ZrVMn (Imma)

The starting structure is that of HfW2 (Fd-3m), with Hf replaced by Zr and W replaced by equal parts of V and Mn in one ordered arrangement.

How was it computed?
Structure relaxed by PBE in the program VASP. Also run on that structure: rSCAN (Quantum ESPRESSO). Relaxed separately: the machine-learned potential MACE-MPA-0.

Computing times, on virtual CPUs of a shared server
Method | k-points | One run
PBE (VASP) | 10×10×10 | not given
rSCAN (Quantum ESPRESSO) | 10×10×10 | 14 min on 12 CPUs
MACE-MPA-0 | n/a | under 1 s on 1 CPU
One run is the wall time to compute the 6-atom cell from scratch, at fixed geometry with those k-points, plus any analysis of its bands, orbitals and charges, which differs between methods.

The density of states is a broadened average over interpolated bands, and can be 20% or more from the value at the Fermi level itself. The properties listed below are for a state with no moment on Mn. The formation energy's elemental references include antiferromagnetic fcc Mn. The k-mesh alone can make changes of about 3% in the density of states, so its trend here is hardly resolved.

Where are the atoms?
Orthorhombic, Imma (No. 74), with a = 5.061 Å, b = 5.179 Å, c = 7.058 Å
V 4a (0, 0, 0)
Mn 4c (1/4, 1/4, 1/4)
Zr 4e (0, 1/4, 0.621)

What is known of its stability?
At 0 K, MACE-MPA-0 finds no imaginary vibration in a supercell of 48 atoms.

What does the calculation predict?
Method | Formation energy (eV/atom) | Volume per atom (Å³) | Bulk modulus (GPa) | Density of states at E_F (states/eV per atom)
PBE | −0.193 | 15.42 | n/a | 0.85
MACE-MPA-0 | −0.207 | 15.40 | 172 | n/a
rSCAN | n/a | n/a | n/a | 0.70

It has no band gap in PBE, and the states at the Fermi level are mainly V d and Mn d.